Relaxed structures: K4Sn4As2SbP

Superlattices of K4Sn4As2SbP and K4Ge4As2SbP were built with (100) interfaces. Each has n planes of Sn and then n of Ge, and n was varied. Indices refer to the conventional cell of the ordered crystal (Cm). On the hexagonal axes of the simpler crystal in which P and Sb aren't told apart, (100) is of the type {0001}. Each stands free: its atoms and lattice relaxed, so the two kinds of layer share one in-plane lattice. The two pure crystals are given unstrained, in the same structure.

K4Sn2Ge2As2SbP (Cm), 1 + 1 superlattice, relaxed in PBEsol (GPAW):
{"group": "Cm", "cell": {"a": 26.046, "b": 4.033, "c": 6.987, "beta": 105.48}, "sites": [["As", "2a", 0.0882, 0.5, 0.9232], ["As", "2a", 0.0897, 0, 0.4226], ["Ge", "2a", 0.1355, 0.5, 0.2997], ["Ge", "2a", 0.1357, 0, 0.8058], ["K", "2a", 0.2333, 0, 0.5565], ["K", "2a", 0.2388, 0.5, 0.0842], ["K", "2a", 0.4944, 0.5, 0.9958], ["K", "2a", 0.4995, 0, 0.4995], ["P", "2a", 0.3318, 0, 0.3318], ["Sb", "2a", 0.3307, 0.5, 0.8277], ["Sn", "2a", 0.3853, 0.5, 0.5262], ["Sn", "2a", 0.3876, 0, 0.0773]]}

K4Sn2Ge2As2SbP (Pm), 2 + 2 superlattice, relaxed in PBEsol (GPAW):
{"group": "Pm", "cell": {"a": 6.971, "b": 4.044, "c": 25.078, "beta": 90.17}, "sites": [["As", "1a", 0.333, 0, 0.9059], ["As", "1a", 0.3368, 0, 0.4252], ["As", "1b", 0.8353, 0.5, 0.9073], ["As", "1b", 0.837, 0.5, 0.4229], ["Ge", "1a", 0.6694, 0, 0.8603], ["Ge", "1a", 0.6907, 0, 0.6154], ["Ge", "1b", 0.1336, 0.5, 0.6179], ["Ge", "1b", 0.1647, 0.5, 0.8604], ["K", "1a", 0.0013, 0, 0.001], ["K", "1a", 0.0017, 0, 0.5138], ["K", "1a", 0.3217, 0, 0.7624], ["K", "1a", 0.3477, 0, 0.256], ["K", "1b", 0.4996, 0.5, 0.9959], ["K", "1b", 0.5049, 0.5, 0.517], ["K", "1b", 0.8245, 0.5, 0.2627], ["K", "1b", 0.8421, 0.5, 0.7582], ["P", "1a", 0.9948, 0, 0.6646], ["P", "1b", 0.5004, 0.5, 0.1639], ["Sb", "1a", 0.9961, 0, 0.1651], ["Sb", "1b", 0.496, 0.5, 0.6639], ["Sn", "1a", 0.64, 0, 0.1102], ["Sn", "1a", 0.6658, 0, 0.3705], ["Sn", "1b", 0.1739, 0.5, 0.3702], ["Sn", "1b", 0.1889, 0.5, 0.1083]]}
